Relaxed structures: Ge2SiC

In Ge2SiC, one Ge atom in 18 (3-fold site) was replaced by Al, As or Sb. All runs used one cell of 36 atoms, in which the atoms and the lattice relaxed.

Ge2SiC (P3m1), relaxed in PBEsol (VASP):
{"group": "P3m1", "cell": {"a": 3.533, "c": 5.984}, "sites": [["C", "1c", "2/3", "1/3", 0.4273], ["Ge", "1b", "1/3", "2/3", 0.5279], ["Ge", "1b", "1/3", "2/3", 0.9357], ["Si", "1c", "2/3", "1/3", 0.1091]]}

Al substituting for Ge (3-fold site) in Ge2SiC (P3m1), 1 in 18, relaxed in PBEsol (VASP):
{"group": "R3m", "cell": {"a": 10.54, "c": 18.02}, "sites": [["Al", "3a", 0, 0, 0.2807], ["C", "9b", 0.1064, 0.5532, 0.9195], ["C", "9b", 0.1102, 0.5551, 0.5874], ["C", "9b", 0.1109, 0.5554, 0.2544], ["Ge", "3a", 0, 0, 0.0906], ["Ge", "3a", 0, 0, 0.4187], ["Ge", "3a", 0, 0, 0.6216], ["Ge", "3a", 0, 0, 0.7572], ["Ge", "3a", 0, 0, 0.9546], ["Ge", "18c", 0.0003, 0.3352, 0.0891], ["Ge", "18c", 0.0026, 0.3338, 0.287], ["Si", "9b", 0.1083, 0.5542, 0.8146], ["Si", "9b", 0.1089, 0.2177, 0.4822], ["Si", "9b", 0.1102, 0.5551, 0.4818]]}

As substituting for Ge (3-fold site) in Ge2SiC (P3m1), 1 in 18, relaxed in PBEsol (VASP):
{"group": "R3m", "cell": {"a": 10.665, "c": 17.886}, "sites": [["As", "3a", 0, 0, 0.9454], ["C", "9b", 0.0826, 0.5413, 0.5858], ["C", "9b", 0.1104, 0.5552, 0.9192], ["C", "9b", 0.1107, 0.5553, 0.2557], ["Ge", "3a", 0, 0, 0.0858], ["Ge", "3a", 0, 0, 0.2862], ["Ge", "3a", 0, 0, 0.4235], ["Ge", "3a", 0, 0, 0.6249], ["Ge", "3a", 0, 0, 0.7645], ["Ge", "18c", 0.0007, 0.3308, 0.4225], ["Ge", "18c", 0.0008, 0.3276, 0.2869], ["Si", "9b", 0.1021, 0.5511, 0.4815], ["Si", "9b", 0.1105, 0.221, 0.4829], ["Si", "9b", 0.1106, 0.2212, 0.1461]]}

Sb substituting for Ge (3-fold site) in Ge2SiC (P3m1), 1 in 18, relaxed in PBEsol (VASP):
{"group": "R3m", "cell": {"a": 10.718, "c": 17.942}, "sites": [["C", "9b", 0.0743, 0.5371, 0.9172], ["C", "9b", 0.1089, 0.5544, 0.2532], ["C", "9b", 0.1101, 0.5551, 0.589], ["Ge", "3a", 0, 0, 0.0992], ["Ge", "3a", 0, 0, 0.4254], ["Ge", "3a", 0, 0, 0.6199], ["Ge", "3a", 0, 0, 0.7574], ["Ge", "3a", 0, 0, 0.9586], ["Ge", "18c", 0.002, 0.3269, 0.6201], ["Ge", "18c", 0.004, 0.3373, 0.4223], ["Sb", "3a", 0, 0, 0.2772], ["Si", "9b", 0.0993, 0.5496, 0.8131], ["Si", "9b", 0.1098, 0.5549, 0.1472], ["Si", "9b", 0.1105, 0.2211, 0.8163]]}
